Relaxed structures: SrNi4P2

Films of SrNi4P2 were cut with (100) or (110) faces. Each has the bulk's composition, and bare surfaces. Indices refer to the conventional cell of the ordered crystal (Cmmm). The in-plane lattice was held at the bulk's, and all atoms relaxed.

SrNi4P2 (Cmmm), relaxed in PBEsol:
{"group": "Cmmm", "cell": {"a": 3.886, "b": 13.416, "c": 3.889}, "sites": [["Ni", "4i", 0, 0.3084, 0], ["Ni", "4j", 0, 0.1924, 0.5], ["P", "4j", 0, 0.3798, 0.5], ["Sr", "2a", 0, 0, 0]]}

The (100) surface of SrNi4P2 (Cmmm), 9.7 Å film, relaxed in r2SCAN:
35
Lattice="3.8857 0 0 0 13.8354 0 0 0 20.7787" pbc="T T F"
P 1.943 2.03 6.426
Sr 0 6.918 6.431
P 1.943 11.806 6.426
Ni 1.943 4.279 6.669
Ni 1.943 9.556 6.669
Ni 0 2.829 6.765
Ni 0 11.007 6.765
Sr 0 0 8.163
P 1.943 5.374 8.443
P 1.943 8.461 8.443
Ni 1.943 2.691 8.533
Ni 1.943 11.144 8.533
Ni 0 4.362 8.601
Ni 0 9.474 8.601
P 1.943 1.621 10.389
Ni 0 2.64 10.389
Ni 1.943 4.327 10.389
Sr 0 6.918 10.389
Ni 1.943 9.508 10.389
Ni 0 11.195 10.389
P 1.943 12.214 10.389
Ni 1.943 2.691 12.246
Ni 0 4.362 12.177
Ni 0 9.474 12.177
Ni 1.943 11.144 12.246
P 1.943 5.374 12.336
P 1.943 8.461 12.336
Sr 0 0 12.616
Ni 0 2.829 14.014
Ni 0 11.007 14.014
Ni 1.943 4.279 14.109
Ni 1.943 9.556 14.109
Sr 0 6.918 14.347
P 1.943 2.03 14.353
P 1.943 11.806 14.353

The (100) surface of SrNi4P2 (Cmmm), 9.7 Å film, relaxed in PBEsol:
35
Lattice="3.8891 0 0 0 13.4161 0 0 0 20.7787" pbc="T T F"
Sr 0 6.708 6.339
P 1.945 1.975 6.428
P 1.945 11.442 6.428
Ni 1.945 4.211 6.722
Ni 1.945 9.205 6.722
Ni 0 2.765 6.767
Ni 0 10.651 6.767
Sr 0 0 8.171
Ni 1.945 2.611 8.546
P 1.945 5.363 8.467
P 1.945 8.053 8.467
Ni 1.945 10.806 8.546
Ni 0 4.309 8.587
Ni 0 9.107 8.587
P 1.945 1.528 10.389
Ni 0 2.562 10.389
Ni 1.945 4.255 10.389
Sr 0 6.708 10.389
Ni 1.945 9.161 10.389
Ni 0 10.854 10.389
P 1.945 11.888 10.389
Ni 1.945 2.611 12.233
Ni 0 4.309 12.192
Ni 0 9.107 12.192
Ni 1.945 10.806 12.233
P 1.945 5.363 12.312
P 1.945 8.053 12.312
Sr 0 0 12.607
Ni 0 2.765 14.012
Ni 0 10.651 14.012
Ni 1.945 4.211 14.057
Ni 1.945 9.205 14.057
P 1.945 1.975 14.351
Sr 0 6.708 14.44
P 1.945 11.442 14.351

The (110) surface of SrNi4P2 (Cmmm), 14.9 Å film, relaxed in r2SCAN:
28
Lattice="3.8857 0 0 0 7.1852 0 0 0 27.0418" pbc="T T F"
P 1.943 6.149 6.508
Ni 0 5.393 6.977
Ni 1.943 4.001 7.346
Sr 0 1.242 7.746
Ni 1.943 5.962 8.707
Ni 0 4.308 9.118
P 1.943 3.323 9.332
P 1.943 0.229 10.259
Ni 0 6.419 10.485
Ni 1.943 4.851 10.914
Sr 0 2.289 11.673
Ni 1.943 6.878 12.365
Ni 0 5.379 12.776
P 1.943 4.455 13.054
P 1.943 1.137 13.988
Ni 0 0.214 14.266
Ni 1.943 5.9 14.677
Sr 0 3.304 15.369
Ni 1.943 0.742 16.128
Ni 0 6.359 16.557
P 1.943 5.363 16.783
P 1.943 2.27 17.71
Ni 0 1.285 17.924
Ni 1.943 6.815 18.335
Sr 0 4.351 19.296
Ni 1.943 1.592 19.696
Ni 0 0.199 20.064
P 1.943 6.629 20.533

The (110) surface of SrNi4P2 (Cmmm), 14.9 Å film, relaxed in PBEsol:
28
Lattice="3.8891 0 0 0 6.9838 0 0 0 27.0418" pbc="T T F"
P 1.945 5.77 6.525
Ni 0 5.095 7.09
Ni 1.945 3.714 7.499
Sr 0 1.123 7.662
Ni 1.945 5.757 8.733
Ni 0 4.005 9.223
P 1.945 2.965 9.46
P 1.945 0.29 10.234
Ni 0 6.246 10.435
Ni 1.945 4.633 10.91
Sr 0 2.178 11.752
Ni 1.945 6.684 12.335
Ni 0 5.219 12.726
P 1.945 4.33 13.059
P 1.945 1.106 13.982
Ni 0 0.217 14.316
Ni 1.945 5.736 14.707
Sr 0 3.258 15.289
Ni 1.945 0.802 16.132
Ni 0 6.173 16.607
P 1.945 5.145 16.808
P 1.945 2.471 17.582
Ni 0 1.43 17.819
Ni 1.945 6.662 18.309
Sr 0 4.313 19.38
Ni 1.945 1.722 19.542
Ni 0 0.341 19.951
P 1.945 6.65 20.517
